Relaxed structures: Si3C2Ge

Films of Si3C2Ge with (100) faces were cut to different thicknesses. Each has the bulk's composition, and bare surfaces. Indices refer to the conventional cell of the ordered crystal (Imm2). The in-plane lattice was held at the bulk's, and all atoms relaxed.

Si3C2Ge (Imm2), relaxed in PBEsol (GPAW):
{"group": "Imm2", "cell": {"a": 3.13, "b": 10.277, "c": 4.853}, "sites": [["C", "4d", 0, 0.324, 0.0065], ["Ge", "2a", 0, 0, 0.0203], ["Si", "2b", 0, 0.5, 0.1484], ["Si", "4d", 0, 0.1927, 0.2841]]}

The (100) surface of Si3C2Ge (Imm2), 4.7 Å film, relaxed in PBEsol (GPAW):
18
Lattice="4.8535 0 0 0 10.2762 0 0 0 16.1187" pbc="T T F"
Ge 2.564 5.138 5.853
C 2.261 1.705 6.509
C 2.261 8.571 6.509
Si 1.645 0 6.593
Si 1.319 3.257 6.745
Si 1.319 7.019 6.745
Ge 4.656 0 8.059
Si 3.363 1.99 8.059
C 4.722 3.4 8.059
Si 3.758 5.138 8.059
C 4.722 6.876 8.059
Si 3.363 8.287 8.059
Si 1.319 3.257 9.374
Si 1.319 7.019 9.374
Si 1.645 0 9.525
C 2.261 1.705 9.609
C 2.261 8.571 9.609
Ge 2.564 5.138 10.266

The (100) surface of Si3C2Ge (Imm2), 6.2 Å film, relaxed in PBEsol (GPAW):
24
Lattice="4.8535 0 0 0 10.2762 0 0 0 17.6781" pbc="T T F"
Ge 2.525 5.138 5.862
Si 1.622 0 6.582
C 2.272 1.697 6.583
C 2.272 8.579 6.583
Si 1.332 3.23 6.782
Si 1.332 7.046 6.782
Si 3.919 5.138 7.921
Ge 4.706 0 8.005
Si 3.445 1.966 7.999
C 4.765 3.381 8.002
C 4.765 6.895 8.002
Si 3.445 8.311 7.999
C 2.338 1.757 9.676
Si 1.018 3.172 9.679
Ge 2.28 5.138 9.673
Si 1.018 7.104 9.679
C 2.338 8.519 9.676
Si 1.493 0 9.757
Si 3.759 1.908 10.896
Si 3.759 8.368 10.896
C 4.699 3.441 11.095
Si 4.048 5.138 11.096
C 4.699 6.836 11.095
Ge 0.098 0 11.817

The (100) surface of Si3C2Ge (Imm2), 7.8 Å film, relaxed in PBEsol (GPAW):
30
Lattice="4.8535 0 0 0 10.2762 0 0 0 19.2374" pbc="T T F"
Ge 2.491 5.138 5.682
C 2.296 1.708 6.548
C 2.296 8.568 6.548
Si 1.677 0 6.617
Si 1.352 3.242 6.725
Si 1.352 7.034 6.725
Si 3.856 5.138 7.782
Ge 4.691 0 7.973
Si 3.45 1.99 8
C 4.773 3.405 7.982
C 4.773 6.871 7.982
Si 3.45 8.286 8
Si 1.629 0 9.619
C 2.38 1.823 9.619
Si 1.002 3.231 9.619
Ge 2.415 5.138 9.619
Si 1.002 7.045 9.619
C 2.38 8.453 9.619
Si 3.45 1.99 11.238
Si 3.45 8.286 11.238
Ge 4.691 0 11.265
C 4.773 3.405 11.255
C 4.773 6.871 11.255
Si 3.856 5.138 11.455
Si 1.352 3.242 12.513
Si 1.352 7.034 12.513
Si 1.677 0 12.62
C 2.296 1.708 12.689
C 2.296 8.568 12.689
Ge 2.491 5.138 13.555

The (100) surface of Si3C2Ge (Imm2), 9.4 Å film, relaxed in PBEsol (GPAW):
36
Lattice="4.8535 0 0 0 10.2762 0 0 0 20.7968" pbc="T T F"
Ge 2.52 5.138 5.721
C 2.299 1.712 6.536
C 2.299 8.564 6.536
Si 1.663 0 6.578
Si 1.37 3.244 6.732
Si 1.37 7.032 6.732
Si 3.884 5.138 7.795
Ge 4.66 0 7.881
Si 3.456 2.006 7.981
C 4.79 3.408 7.981
C 4.79 6.869 7.981
Si 3.456 8.27 7.981
Si 1.61 0 9.472
C 2.366 1.798 9.606
Si 1.015 3.2 9.615
Ge 2.391 5.138 9.615
Si 1.015 7.076 9.615
C 2.366 8.478 9.606
Ge 4.817 0 11.182
Si 3.442 1.938 11.182
C 4.793 3.34 11.19
C 4.793 6.936 11.19
Si 3.442 8.338 11.182
Si 4.037 5.138 11.325
C 2.363 1.73 12.816
Si 1.029 3.132 12.815
Si 1.029 7.144 12.815
C 2.363 8.546 12.816
Ge 2.234 5.138 12.916
Si 1.458 0 13.002
Si 3.797 1.894 14.065
Si 3.797 8.382 14.065
Si 4.09 5.138 14.219
C 4.726 3.426 14.26
C 4.726 6.851 14.26
Ge 0.094 0 15.076
